Computed properties of LaInN2 (P4/mmm)

This crystal was derived from LaN (Fm-3m) by replacing 50% of the La by Y in an ordered pattern, then replacing Y by In.

How was it computed?
Structure relaxed by PBEsol in the program VASP. Relaxed separately: the machine-learned potential PET-OMat-S.

Computing times, on virtual CPUs of a shared Intel Xeon server
Method | k-points | One run
PBEsol (VASP) | 11×11×8 | 71 s on 1 CPU
r2SCAN (VASP) | 11×11×8 | 3.5 min on 1 CPU
HSEsol (VASP) | 6×6×4 | 6.2 min on 8 CPUs
PET-OMat-S | n/a | under 1 s on 1 CPU
One run is the wall time to compute the 4-atom cell from scratch, at fixed geometry with those k-points, plus any analysis of its bands, orbitals and charges, which differs between methods.

A machine-learned potential finds that this structure, once disturbed, distorts and gains at least 160 meV per atom. The Fermi velocity is from interpolated bands, which at times puts it 10 to 20% too low. The density of states is a broadened average over interpolated bands, and can be 20% or more from the value at the Fermi level itself.

Where are the atoms?
Tetragonal, P4/mmm (No. 123), with a = 3.572 Å, c = 4.927 Å
N 1b (0, 0, 1/2), 1c (1/2, 1/2, 0)
La 1a (0, 0, 0)
In 1d (1/2, 1/2, 1/2)

What does the calculation predict?
Property | PBEsol | PET-OMat-S
Formation energy (eV/atom) | −0.520 | −0.447
Volume per atom (Å³) | 15.72 | 16.35
Bulk modulus (GPa) | n/a | 117
Density of states at E_F (states/eV per atom) | 0.34 | n/a
Mean Fermi velocity (10⁵ m/s) | 3.0 | n/a

It has no band gap in PBEsol. In GPAW, PBEsol gives a formation energy of −0.474 eV/atom.

What is known of its stability?
At 0 K, PET-OMat-S finds it unstable, with imaginary vibration at the zone centre (down to 207i cm⁻¹).